Relaxed structures: PtSeTe

In PtSeTe, every Pt atom was replaced by Ti, Ge or Sn. Each began in the structure of PtSeTe, and the atoms and the lattice relaxed within its symmetry.

TiSeTe (P3m1), relaxed in rev-vdW-DF2 (Quantum ESPRESSO):
{"group": "P3m1", "cell": {"a": 3.631, "c": 6.396}, "sites": [["Se", "1b", "1/3", "2/3", 0.7548], ["Te", "1a", 0, 0, 0.2667], ["Ti", "1c", "2/3", "1/3", 0.9785]]}

TiSeTe (P3m1), relaxed in r2SCAN+rVV10 (VASP):
{"group": "P3m1", "cell": {"a": 3.664, "c": 6.435}, "sites": [["Se", "1b", "1/3", "2/3", 0.7608], ["Te", "1a", 0, 0, 0.2607], ["Ti", "1c", "2/3", "1/3", 0.9785]]}

TiSeTe (P3m1), relaxed in optB88-vdW (CP2K):
{"group": "P3m1", "cell": {"a": 3.7, "c": 6.482}, "sites": [["Se", "1b", "1/3", "2/3", 0.7606], ["Te", "1a", 0, 0, 0.2606], ["Ti", "1c", "2/3", "1/3", 0.9788]]}

GeSeTe (P3m1), unstable to distortion according to a learned potential, relaxed in r2SCAN+rVV10 (VASP):
{"group": "P3m1", "cell": {"a": 3.959, "c": 5.327}, "sites": [["Ge", "1c", "2/3", "1/3", 0.9906], ["Se", "1b", "1/3", "2/3", 0.7109], ["Te", "1a", 0, 0, 0.2985]]}

GeSeTe (P3m1), unstable to distortion according to a learned potential, relaxed in optB88-vdW (CP2K):
{"group": "P3m1", "cell": {"a": 4.108, "c": 5.344}, "sites": [["Ge", "1c", "2/3", "1/3", 0.9909], ["Se", "1b", "1/3", "2/3", 0.7037], ["Te", "1a", 0, 0, 0.3054]]}

SnSeTe (P3m1), relaxed in rev-vdW-DF2 (Quantum ESPRESSO):
{"group": "P3m1", "cell": {"a": 4.192, "c": 5.502}, "sites": [["Se", "1b", "1/3", "2/3", 0.7007], ["Sn", "1c", "2/3", "1/3", 0.988], ["Te", "1a", 0, 0, 0.3112]]}

SnSeTe (P3m1), relaxed in optB88-vdW (CP2K):
{"group": "P3m1", "cell": {"a": 4.286, "c": 5.57}, "sites": [["Se", "1b", "1/3", "2/3", 0.7015], ["Sn", "1c", "2/3", "1/3", 0.9903], ["Te", "1a", 0, 0, 0.3082]]}

SnSeTe (P3m1), held on the lattice of PtSeTe, relaxed in rev-vdW-DF2 (Quantum ESPRESSO):
{"group": "P3m1", "cell": {"a": 3.947, "c": 5.044}, "sites": [["Se", "1b", "1/3", "2/3", 0.6906], ["Sn", "1c", "2/3", "1/3", 0.9867], ["Te", "1a", 0, 0, 0.3227]]}

SnSeTe (P3m1), held on the lattice of PtSeTe, relaxed in optB88-vdW (CP2K):
{"group": "P3m1", "cell": {"a": 3.969, "c": 5.331}, "sites": [["Se", "1b", "1/3", "2/3", 0.695], ["Sn", "1c", "2/3", "1/3", 0.989], ["Te", "1a", 0, 0, 0.316]]}
